Relaxed structures: PtSb

Films of PtSb with (11-20) faces were cut to different thicknesses. Each has the bulk's composition, and bare surfaces. The in-plane lattice was held at the bulk's, and all atoms relaxed.

The (11-20) surface of PtSb (P63/mmc), 4.2 Å film, relaxed in PBE (VASP):
8
Lattice="5.538 0 0 0 7.3228 0 0 0 15.1131" pbc="T T F"
Sb 4.153 1.831 6.209
Sb 1.384 5.492 6.209
Pt 0 0 7.556
Pt 2.769 0 7.556
Pt 0 3.661 7.557
Pt 2.769 3.661 7.557
Sb 1.384 1.83 8.904
Sb 4.153 5.492 8.904

The (11-20) surface of PtSb (P63/mmc), 6.3 Å film, relaxed in PBE (VASP):
12
Lattice="5.538 0 0 0 7.3228 0 0 0 17.2262" pbc="T T F"
Sb 4.153 1.311 6.482
Sb 1.384 6.012 6.482
Pt 0 3.661 6.803
Pt 2.769 3.661 6.803
Pt 0 0 8.613
Pt 2.769 0 8.613
Sb 1.384 2.317 8.613
Sb 4.153 5.006 8.613
Pt 0 3.661 10.423
Pt 2.769 3.661 10.423
Sb 4.153 1.311 10.744
Sb 1.384 6.012 10.744

The (11-20) surface of PtSb (P63/mmc), 8.5 Å film, relaxed in PBE (VASP):
16
Lattice="5.538 0 0 0 7.3228 0 0 0 19.3393" pbc="T T F"
Sb 4.153 1.349 6.471
Sb 1.384 5.974 6.471
Pt 0 3.661 6.848
Pt 2.769 3.661 6.848
Pt 0 0 8.523
Pt 2.769 0 8.523
Sb 1.384 2.374 8.697
Sb 4.153 4.949 8.697
Sb 4.153 1.288 10.643
Sb 1.384 6.035 10.643
Pt 0 3.661 10.816
Pt 2.769 3.661 10.816
Pt 0 0 12.491
Pt 2.769 0 12.491
Sb 1.384 2.312 12.868
Sb 4.153 5.01 12.868
